CsAlTe2 (I4/mcm)

The starting structure is a calculated one, made by putting other elements into a structure from the Materials Project or the Crystallography Open Database and relaxing it with the learned potential PET-OMat.

How was it computed?
The geometry is from HSE06 (VASP, 450 eV cutoff) under symmetry constraints. Values from r2SCAN (VASP), the machine-learned potential PET-MAD-S 1.6 and PBEsol (Quantum ESPRESSO) follow a separate relaxation.

Computing times, on virtual CPUs of a shared Intel Xeon server
Method | k-points | One run
HSE06 (VASP) | 2×2×2 | not given
PBEsol (Quantum ESPRESSO) | 5×5×5 | 2.8 min on 8 CPUs
r2SCAN (VASP) | 5×5×5 | not given
PET-MAD-S 1.6 | n/a | under 1 s on 1 CPU
One run is the wall time to compute the 8-atom cell from scratch, at fixed geometry with those k-points, plus any analysis of its bands, orbitals and charges, which differs between methods. Semilocal runs correct the energies, forces and stresses of HSE06 (VASP) for a coarse k-mesh, and a single run's time leaves them out.

Spin-orbit coupling is left out of the properties listed below, though the crystal holds Te. The HSE06 k-mesh is coarse, which can put its gap about 0.05 eV off.

Where are the atoms?
{"space_group": "I4/mcm (No. 140)", "abc_angstrom": [9.239, 9.239, 7.153], "angles": [90, 90, 90], "sites": [["Al", "4b", 0, 0.5, 0.25], ["Te", "8h", 0.3498, 0.1502, 0], ["Cs", "4a", 0, 0, 0.25]]}

Al has 4 Te at 2.66 Å.

What does the calculation predict?
Property | HSE06 | r2SCAN | PET-MAD-S 1.6 | PBEsol
Band gap (eV) | 2.77 | 2.38 | n/a | 1.81
Formation energy (eV/atom) | −0.937 | −0.979 | −1.000 | −0.783
Volume per atom (Å³) | 38.16 | 38.02 | 37.62 | 35.46
Bulk modulus (GPa) | n/a | n/a | 19 | n/a
Harmonic-mean hole mass (m_e) | n/a | 0.61 | n/a | n/a

In HSE06 the gap is indirect; the valence edge is mainly Te p; the conduction edge is mainly Al s and Te p.

What is known of its stability?
At 0 K, PET-MAD-S 1.6 finds no imaginary vibration in a supercell of 64 atoms.